Relaxed structures: V3AsN

Films of V3AsN with (110) faces were cut to different thicknesses. Each has the bulk's composition, and bare surfaces. The in-plane lattice was held at the bulk's, and all atoms relaxed.

V3AsN (Cmcm), relaxed in r2SCAN:
{"group": "Cmcm", "cell": {"a": 3.15, "b": 9.996, "c": 7.526}, "sites": [["As", "4c", 0, 0.2584, 0.25], ["N", "4a", 0, 0, 0], ["V", "4c", 0, 0.0391, 0.75], ["V", "8f", 0, 0.3771, 0.5495]]}

V3AsN (Cmcm), relaxed in PBEsol:
{"group": "Cmcm", "cell": {"a": 3.059, "b": 10.084, "c": 7.501}, "sites": [["As", "4c", 0, 0.2587, 0.25], ["N", "4a", 0, 0, 0], ["V", "4c", 0, 0.041, 0.75], ["V", "8f", 0, 0.3751, 0.5484]]}

V3AsN (Cmcm), relaxed in r2SCAN+D3(BJ)-ATM:
{"group": "Cmcm", "cell": {"a": 3.133, "b": 9.956, "c": 7.515}, "sites": [["As", "4c", 0, 0.2583, 0.25], ["N", "4a", 0, 0, 0], ["V", "4c", 0, 0.0393, 0.75], ["V", "8f", 0, 0.3763, 0.5492]]}

The (110) surface of V3AsN (Cmcm), 5.9 Å film, relaxed in r2SCAN:
20
Lattice="7.5256 0 0 0 5.2411 0 0 0 18.1357" pbc="T T F"
As 1.881 3.466 6.423
V 4.049 4.567 6.779
V 7.239 4.567 6.779
N 0.055 0.94 7.608
N 3.708 0.94 7.608
V 5.644 1.15 7.757
V 1.881 0.29 7.856
As 5.644 3.583 8.191
V 0.474 2.597 8.523
V 3.289 2.597 8.523
V 4.237 0.067 9.613
V 7.052 0.067 9.613
As 1.881 4.322 9.945
V 5.644 2.375 10.279
V 1.881 1.514 10.379
N 3.818 1.724 10.528
N 7.471 1.724 10.528
V 0.286 3.338 11.356
V 3.477 3.338 11.356
As 5.644 4.439 11.713

The (110) surface of V3AsN (Cmcm), 5.9 Å film, relaxed in PBEsol:
20
Lattice="7.5019 0 0 0 5.2685 0 0 0 18.1357" pbc="T T F"
As 1.875 3.484 6.537
V 4.044 4.614 6.803
V 7.209 4.614 6.803
N 0.048 0.961 7.611
N 3.703 0.961 7.611
V 5.626 1.199 7.75
V 1.875 0.353 7.872
As 5.626 3.623 8.221
V 0.444 2.595 8.561
V 3.307 2.595 8.561
V 4.195 0.083 9.575
V 7.058 0.083 9.575
As 1.875 4.323 9.914
V 5.626 2.325 10.264
V 1.875 1.479 10.385
N 3.799 1.717 10.524
N 7.454 1.717 10.524
V 0.293 3.332 11.333
V 3.458 3.332 11.333
As 5.626 4.462 11.599

The (110) surface of V3AsN (Cmcm), 5.9 Å film, relaxed in r2SCAN+D3(BJ)-ATM:
20
Lattice="7.514 0 0 0 5.216 0 0 0 18.1357" pbc="T T F"
As 1.879 3.437 6.427
V 4.045 4.538 6.778
V 7.226 4.538 6.778
N 0.054 0.935 7.606
N 3.703 0.935 7.606
V 5.636 1.145 7.754
V 1.879 0.289 7.854
As 5.636 3.569 8.199
V 0.471 2.587 8.526
V 3.286 2.587 8.526
V 4.228 0.065 9.61
V 7.043 0.065 9.61
As 1.879 4.298 9.937
V 5.636 2.363 10.282
V 1.879 1.506 10.381
N 3.811 1.716 10.53
N 7.46 1.716 10.53
V 0.288 3.33 11.357
V 3.469 3.33 11.357
As 5.636 4.43 11.709

The (110) surface of V3AsN (Cmcm), 8.8 Å film, relaxed in r2SCAN:
30
Lattice="7.5256 0 0 0 5.2411 0 0 0 21.0688" pbc="T T F"
As 1.881 3.438 6.505
V 4.084 4.53 6.732
V 7.204 4.53 6.732
N 0.038 0.925 7.518
N 3.725 0.925 7.518
V 5.644 1.112 7.69
V 1.881 0.42 7.776
As 5.644 3.532 8.217
V 0.413 2.444 8.631
V 3.35 2.444 8.631
V 4.148 0.077 9.442
V 7.141 0.077 9.442
As 1.881 4.19 9.726
V 5.644 2.282 10.356
N 0 1.776 10.534
N 3.763 1.776 10.534
V 1.881 1.27 10.712
As 5.644 4.603 11.342
V 0.385 3.475 11.627
V 3.378 3.475 11.627
V 4.176 1.108 12.438
V 7.113 1.108 12.438
As 1.881 0.02 12.851
V 5.644 3.132 13.293
V 1.881 2.44 13.379
N 3.801 2.628 13.551
N 7.487 2.628 13.551
V 0.322 4.264 14.337
V 3.441 4.264 14.337
As 5.644 0.114 14.563

The (110) surface of V3AsN (Cmcm), 8.8 Å film, relaxed in PBEsol:
30
Lattice="7.5019 0 0 0 5.2685 0 0 0 21.0688" pbc="T T F"
As 1.875 3.468 6.626
V 4.062 4.584 6.795
V 7.191 4.584 6.795
N 0.033 0.957 7.562
N 3.718 0.957 7.562
V 5.626 1.172 7.716
V 1.875 0.474 7.818
As 5.626 3.578 8.257
V 0.396 2.477 8.67
V 3.355 2.477 8.67
V 4.127 0.092 9.46
V 7.125 0.092 9.46
As 1.875 4.222 9.734
V 5.626 2.296 10.371
N 0 1.785 10.534
N 3.751 1.785 10.534
V 1.875 1.275 10.698
As 5.626 4.617 11.335
V 0.376 3.479 11.609
V 3.374 3.479 11.609
V 4.146 1.093 12.398
V 7.106 1.093 12.398
As 1.875 5.261 12.812
V 5.626 3.097 13.251
V 1.875 2.399 13.353
N 3.784 2.613 13.507
N 7.469 2.613 13.507
V 0.311 4.255 14.274
V 3.44 4.255 14.274
As 5.626 0.103 14.443

The (110) surface of V3AsN (Cmcm), 8.8 Å film, relaxed in r2SCAN+D3(BJ)-ATM:
30
Lattice="7.514 0 0 0 5.216 0 0 0 21.0688" pbc="T T F"
As 1.879 3.405 6.515
V 4.078 4.498 6.738
V 7.193 4.498 6.738
N 0.037 0.917 7.522
N 3.72 0.917 7.522
V 5.636 1.107 7.695
V 1.879 0.416 7.781
As 5.636 3.518 8.229
V 0.41 2.436 8.635
V 3.347 2.436 8.635
V 4.14 0.073 9.448
V 7.131 0.073 9.448
As 1.879 4.169 9.73
V 5.636 2.271 10.358
N 0 1.768 10.534
N 3.757 1.768 10.534
V 1.879 1.265 10.711
As 5.636 4.583 11.339
V 0.383 3.462 11.621
V 3.374 3.462 11.621
V 4.167 1.1 12.434
V 7.104 1.1 12.434
As 1.879 0.018 12.84
V 5.636 3.12 13.288
V 1.879 2.428 13.374
N 3.794 2.618 13.547
N 7.477 2.618 13.547
V 0.321 4.253 14.331
V 3.436 4.253 14.331
As 5.636 0.13 14.553

The (110) surface of V3AsN (Cmcm), 11.7 Å film, relaxed in r2SCAN:
40
Lattice="7.5256 0 0 0 5.2411 0 0 0 24.0019" pbc="T T F"
As 1.881 3.375 6.446
V 4.065 4.503 6.645
V 7.224 4.503 6.645
N 0.053 0.867 7.494
N 3.71 0.867 7.494
V 5.644 1.027 7.645
V 1.881 0.289 7.771
As 5.644 3.49 8.091
V 0.406 2.423 8.528
V 3.357 2.423 8.528
V 4.156 0 9.419
V 7.132 0 9.419
As 1.881 4.143 9.784
V 5.644 2.335 10.237
N 3.803 1.743 10.399
N 7.485 1.743 10.399
V 1.881 1.424 10.583
As 5.644 4.526 11.351
V 0.361 3.32 11.699
V 3.402 3.32 11.699
V 4.123 1.12 12.303
V 7.165 1.12 12.303
As 1.881 5.156 12.65
V 5.644 3.016 13.419
N 0.04 2.697 13.603
N 3.723 2.697 13.603
V 1.881 2.105 13.765
As 5.644 0.297 14.218
V 0.393 4.441 14.583
V 3.37 4.441 14.583
V 4.169 2.017 15.474
V 7.12 2.017 15.474
As 1.881 0.95 15.911
V 5.644 4.151 16.23
V 1.881 3.414 16.356
N 3.816 3.573 16.508
N 7.473 3.573 16.508
V 0.302 5.179 17.357
V 3.461 5.179 17.357
As 5.644 1.065 17.556

The (110) surface of V3AsN (Cmcm), 11.7 Å film, relaxed in PBEsol:
40
Lattice="7.5019 0 0 0 5.2685 0 0 0 24.0019" pbc="T T F"
As 1.875 3.435 6.602
V 4.05 4.577 6.742
V 7.203 4.577 6.742
N 0.044 0.919 7.569
N 3.707 0.919 7.569
V 5.626 1.109 7.705
V 1.875 0.385 7.841
As 5.626 3.561 8.173
V 0.385 2.475 8.608
V 3.365 2.475 8.608
V 4.126 0.048 9.481
V 7.127 0.048 9.481
As 1.875 4.198 9.812
V 5.626 2.369 10.287
N 3.785 1.785 10.452
N 7.468 1.785 10.452
V 1.875 1.444 10.603
As 5.626 4.558 11.373
V 0.359 3.37 11.701
V 3.392 3.37 11.701
V 4.109 1.093 12.301
V 7.143 1.093 12.301
As 1.875 5.174 12.629
V 5.626 3.019 13.399
N 0.034 2.679 13.55
N 3.717 2.679 13.55
V 1.875 2.094 13.715
As 5.626 0.266 14.19
V 0.375 4.415 14.521
V 3.376 4.415 14.521
V 4.136 1.989 15.393
V 7.116 1.989 15.393
As 1.875 0.902 15.829
V 5.626 4.078 16.161
V 1.875 3.354 16.297
N 3.795 3.545 16.433
N 7.458 3.545 16.433
V 0.299 5.154 17.26
V 3.452 5.154 17.26
As 5.626 1.029 17.4

The (110) surface of V3AsN (Cmcm), 11.7 Å film, relaxed in r2SCAN+D3(BJ)-ATM:
40
Lattice="7.514 0 0 0 5.216 0 0 0 24.0019" pbc="T T F"
As 1.879 3.345 6.46
V 4.059 4.474 6.657
V 7.212 4.474 6.657
N 0.053 0.861 7.506
N 3.704 0.861 7.506
V 5.636 1.023 7.657
V 1.879 0.284 7.782
As 5.636 3.476 8.108
V 0.405 2.416 8.54
V 3.352 2.416 8.54
V 4.149 5.212 9.431
V 7.122 5.212 9.431
As 1.879 4.124 9.794
V 5.636 2.324 10.247
N 3.797 1.735 10.406
N 7.474 1.735 10.406
V 1.879 1.418 10.589
As 5.636 4.506 11.355
V 0.359 3.31 11.698
V 3.398 3.31 11.698
V 4.116 1.109 12.303
V 7.155 1.109 12.303
As 1.879 5.129 12.647
V 5.636 3.001 13.413
N 0.04 2.684 13.596
N 3.717 2.684 13.596
V 1.879 2.095 13.755
As 5.636 0.295 14.208
V 0.392 4.423 14.571
V 3.365 4.423 14.571
V 4.162 2.003 15.462
V 7.109 2.003 15.462
As 1.879 0.943 15.893
V 5.636 4.135 16.22
V 1.879 3.396 16.345
N 3.81 3.558 16.496
N 7.461 3.558 16.496
V 0.302 5.161 17.345
V 3.455 5.161 17.345
As 5.636 1.074 17.542
